Computed properties of Al2B4N3Sb3 (Amm2)

Al2B4N3Sb3 was derived from Al2B4N3P3 (Amm2; itself made from BN by substitution) by replacing P by Sb.

Structure relaxed by r2SCAN+rVV10 in the program VASP. Relaxed separately: rev-vdW-DF2 (VASP).

Computing times, on virtual CPUs of a shared Intel Xeon server
Method | k-points | One run
r2SCAN+rVV10 (VASP) | 9×9×4 | 5.5 min on 2 CPUs
rev-vdW-DF2 (VASP) | 9×9×4 | 2.8 min on 2 CPUs
LAK (VASP) | 9×9×4 | 5.8 min on 2 CPUs
HSEsol (VASP) | 5×5×3 | 4.9 min on 16 CPUs
One run is the wall time to compute the 12-atom cell from scratch, at fixed geometry with those k-points, plus any analysis of its bands, orbitals and charges, which differs between methods.

A machine-learned potential finds that this structure, once disturbed, distorts and gains at least 411 meV per atom. The density of states is a broadened average over interpolated bands, and can be 20% or more from the value at the Fermi level itself.

data_Al2B4N3Sb3
_symmetry_space_group_name_H-M 'Amm2'
_symmetry_Int_Tables_number 38
_cell_length_a 6.717
_cell_length_b 3.383
_cell_length_c 17.692
_cell_angle_alpha 90
_cell_angle_beta 90
_cell_angle_gamma 90
loop_
_atom_site_label
_atom_site_fract_x
_atom_site_fract_y
_atom_site_fract_z
B1 0.5 0 0.0286
B2 0 0 0.9959
B3 0.5 0 0.345
B4 0 0 0.2746
N1 0 0 0.7376
N2 0 0 0.0753
N3 0.5 0 0.2657
Al1 0.5 0 0.7311
Al2 0 0 0.6285
Sb1 0 0 0.4098
Sb2 0.5 0 0.5936
Sb3 0.5 0 0.9144

Property | r2SCAN+rVV10 | rev-vdW-DF2
Formation energy (eV/atom) | 0.322 | 0.346
Volume per atom (Å³) | 16.75 | 16.05
Density of states within 0.4 eV of E_F (states/eV per atom) | 0.18 | 0.24

It has no band gap in r2SCAN+rVV10.

In r2SCAN+rVV10 it is unstable against its elements.